Relaxed structures: CoPdPt6Ge4

Superlattices of CoPdPt6Ge4 and CoPdPt6Si4 were built with (010) interfaces. Each has n planes of Ge and then n of Si, and n was varied. Indices refer to the conventional cell of the ordered crystal (Pm). Each stands free: its atoms and lattice relaxed, so the two kinds of layer share one in-plane lattice. The two pure crystals are given unstrained, in the same structure.

CoPdPt6Ge4 (Pm), relaxed in HSE06:
{"group": "Pm", "cell": {"a": 6.101, "b": 3.877, "c": 7.592, "beta": 91.24}, "sites": [["Co", "1a", 0.0161, 0, 0.9265], ["Ge", "1a", 0.1895, 0, 0.6446], ["Ge", "1a", 0.698, 0, 0.3669], ["Ge", "1b", 0.2094, 0.5, 0.1241], ["Ge", "1b", 0.7357, 0.5, 0.8673], ["Pd", "1a", 0.4855, 0, 0.0778], ["Pt", "1a", 0.1048, 0, 0.3302], ["Pt", "1a", 0.6055, 0, 0.6822], ["Pt", "1b", 0.3176, 0.5, 0.8203], ["Pt", "1b", 0.4342, 0.5, 0.406], ["Pt", "1b", 0.8184, 0.5, 0.1732], ["Pt", "1b", 0.92, 0.5, 0.5809]]}

CoPdPt6Si2Ge2 (Pm), 1 + 1 superlattice, relaxed in HSE06:
{"group": "Pm", "cell": {"a": 6.134, "b": 3.795, "c": 7.485, "beta": 91.69}, "sites": [["Co", "1a", 0.9865, 0, 0.087], ["Ge", "1b", 0.2657, 0.5, 0.1293], ["Ge", "1b", 0.7995, 0.5, 0.8807], ["Pd", "1a", 0.5135, 0, 0.9145], ["Pt", "1a", 0.4005, 0, 0.3326], ["Pt", "1a", 0.9023, 0, 0.6592], ["Pt", "1b", 0.067, 0.5, 0.4108], ["Pt", "1b", 0.1856, 0.5, 0.8151], ["Pt", "1b", 0.5627, 0.5, 0.5976], ["Pt", "1b", 0.6786, 0.5, 0.1853], ["Si", "1a", 0.2994, 0, 0.6336], ["Si", "1a", 0.8039, 0, 0.3543]]}

CoPdPt6Si2Ge2 (P1), 2 + 2 superlattice, relaxed in HSE06:
24
Lattice="0.1273 -6.1348 -0.0028 -7.4593 0.0504 0.0031 0.0032 -0.0033 -7.6293" pbc="T T T"
Co -0.496 -6.079 -7.601
Pt -4.832 -5.503 -7.589
Si -2.549 -4.928 -7.612
Pd -6.745 -3.131 -7.616
Pt -2.42 -2.468 -7.599
Si -4.699 -1.786 -7.604
Pt -1.189 -4.143 -5.762
Pt -4.462 -3.421 -5.757
Si -0.976 -1.685 -5.772
Pt -2.987 -0.425 -5.77
Si -6.437 -4.846 -5.731
Pt -6.244 -1.032 -5.746
Co -0.412 -6.013 -3.862
Pt -4.916 -5.461 -3.856
Ge -2.558 -4.912 -3.834
Pd -6.789 -3.14 -3.833
Pt -2.253 -2.365 -3.84
Ge -4.649 -1.795 -3.839
Ge -6.452 -4.85 -1.897
Pt -1.293 -4.179 -1.865
Pt -4.36 -3.443 -1.874
Ge -0.932 -1.633 -1.852
Pt -6.076 -1.093 -1.879
Pt -3.089 -0.44 -1.849

CoPdPt6Si4 (Pm), relaxed in HSE06:
{"group": "Pm", "cell": {"a": 6.104, "b": 3.781, "c": 7.327, "beta": 91.62}, "sites": [["Co", "1a", 0.012, 0, 0.921], ["Pd", "1a", 0.4786, 0, 0.0866], ["Pt", "1a", 0.1004, 0, 0.3333], ["Pt", "1a", 0.6023, 0, 0.6784], ["Pt", "1b", 0.3195, 0.5, 0.8225], ["Pt", "1b", 0.4423, 0.5, 0.3963], ["Pt", "1b", 0.8232, 0.5, 0.1666], ["Pt", "1b", 0.9281, 0.5, 0.5947], ["Si", "1a", 0.1961, 0, 0.645], ["Si", "1a", 0.7056, 0, 0.3662], ["Si", "1b", 0.2024, 0.5, 0.1238], ["Si", "1b", 0.7243, 0.5, 0.8655]]}
